La3ScI4Br4 (Cm)

This crystal was built from ScIBr (P21/m) by replacing 75% of the Sc by La in an ordered pattern.

The DFT code relaxed the cell in r2SCAN+D3(BJ), with the DFT code's soft PAW datasets, plane waves to 500 eV, Gaussian smearing of 0.1 eV. A copy was also relaxed with the hybrid HSE06+D3(BJ).

Computing times, on virtual CPUs of a shared AMD EPYC server
Method | k-points | One run
r2SCAN+D3(BJ) | 5×5×5 | 2.1 min on 2 CPUs
r2SCAN+D3(BJ)-ATM | 5×5×5 | 98 s on 2 CPUs
HSE06+D3(BJ) | 5×5×5 | 2.2 min on 8 CPUs
One run is the wall time to compute the 12-atom cell from scratch, at fixed geometry with those k-points, plus any analysis of its bands, orbitals and charges, which differs between methods.

The formation energy's elemental references include the Br2 molecule and the I2 molecule. HSE06+D3(BJ): In tests on layered crystals, this functional made a layer's own lattice about 1% too small, and put the layers about 3% too close. HSE06+D3(BJ) tends to make a metal's bands too wide and its moments too large, so a GGA is often nearer to measurement. The density of states is a broadened average over interpolated bands, and can be 20% or more from the value at the Fermi level itself.

Formation energy (eV/atom): r2SCAN+D3(BJ) gives −1.923, HSE06+D3(BJ) gives −1.917
Volume per atom (Å³): r2SCAN+D3(BJ) gives 36.21, HSE06+D3(BJ) gives 33.57
Bulk modulus (GPa): r2SCAN+D3(BJ) gives 15
Density of states within 0.4 eV of E_F (states/eV per atom): r2SCAN+D3(BJ) gives 0.68, HSE06+D3(BJ) gives 0.45

It has no band gap in r2SCAN+D3(BJ), and the states at the Fermi level are mainly La d and Sc d. It has none in HSE06+D3(BJ) either.

At 0 K, rVV10 in a DFT program finds no imaginary vibration at the zone centre. Its r2SCAN+D3(BJ) energy of mixing from ScIBr and LaIBr in the P21/m structure is +8 meV/atom.

The crystal is monoclinic (Cm). Its primitive cell in extended XYZ format, in Å:
12
Lattice="-7.2179 4.1979 -0.1391 7.2179 4.1979 0.1391 0.3314 -4.1979 -7.1642" pbc="T T T"
Sc 1.631 3.148 -0.003
La -5.189 3.148 -0.155
La -1.516 -2.93 -7.171
La -1.516 0.831 -7.171
Br -2.912 3.148 -5.661
Br -2.756 -1.049 -5.134
Br 2.95 4.987 -1.639
Br 2.95 1.31 -1.639
I -0.384 3.148 -2.143
I 6.656 3.148 -1.814
I -6.181 1.144 -5.366
I 1.037 0.955 -5.227